Relaxed structures: TaCu5

A uniaxial stress strained TaCu5 along [0001]. Positive strain is tensile. The atoms and the rest of the lattice relaxed, so that the only stress is the imposed one.

TaCu5 (P-62m), +1% uniaxial strain along [0001], relaxed in r2SCAN (VASP):
{"group": "P-62m", "cell": {"a": 4.478, "c": 4.389}, "sites": [["Cu", "2c", "1/3", "2/3", 0], ["Cu", "3g", 0, 0.3397, 0.5], ["Ta", "1a", 0, 0, 0]]}

TaCu5 (P-62m), +1% uniaxial strain along [0001], relaxed in PBEsol (VASP):
{"group": "P-62m", "cell": {"a": 4.462, "c": 4.368}, "sites": [["Cu", "2c", "1/3", "2/3", 0], ["Cu", "3g", 0, 0.3392, 0.5], ["Ta", "1a", 0, 0, 0]]}

TaCu5 (P-62m), +2% uniaxial strain along [0001], relaxed in r2SCAN (VASP):
{"group": "P-62m", "cell": {"a": 4.47, "c": 4.432}, "sites": [["Cu", "2c", "1/3", "2/3", 0], ["Cu", "3g", 0, 0.3385, 0.5], ["Ta", "1a", 0, 0, 0]]}

TaCu5 (P-62m), +2% uniaxial strain along [0001], relaxed in PBEsol (VASP):
{"group": "P-62m", "cell": {"a": 4.453, "c": 4.411}, "sites": [["Cu", "2c", "1/3", "2/3", 0], ["Cu", "3g", 0, 0.338, 0.5], ["Ta", "1a", 0, 0, 0]]}

TaCu5 (P-62m), +3% uniaxial strain along [0001], relaxed in r2SCAN (VASP):
{"group": "P-62m", "cell": {"a": 4.462, "c": 4.476}, "sites": [["Cu", "2c", "1/3", "2/3", 0], ["Cu", "3g", 0, 0.3375, 0.5], ["Ta", "1a", 0, 0, 0]]}

TaCu5 (P-62m), +3% uniaxial strain along [0001], relaxed in PBEsol (VASP):
{"group": "P-62m", "cell": {"a": 4.445, "c": 4.454}, "sites": [["Cu", "2c", "1/3", "2/3", 0], ["Cu", "3g", 0, 0.337, 0.5], ["Ta", "1a", 0, 0, 0]]}

TaCu5 (P-62m), +3% uniaxial strain along [0001], other dimensions held, relaxed in r2SCAN (VASP):
{"group": "P-62m", "cell": {"a": 4.488, "c": 4.476}, "sites": [["Cu", "2c", "1/3", "2/3", 0], ["Cu", "3g", 0, 0.3373, 0.5], ["Ta", "1a", 0, 0, 0]]}

TaCu5 (P-62m), +3% uniaxial strain along [0001], other dimensions held, relaxed in PBEsol (VASP):
{"group": "P-62m", "cell": {"a": 4.471, "c": 4.454}, "sites": [["Cu", "2c", "1/3", "2/3", 0], ["Cu", "3g", 0, 0.3366, 0.5], ["Ta", "1a", 0, 0, 0]]}
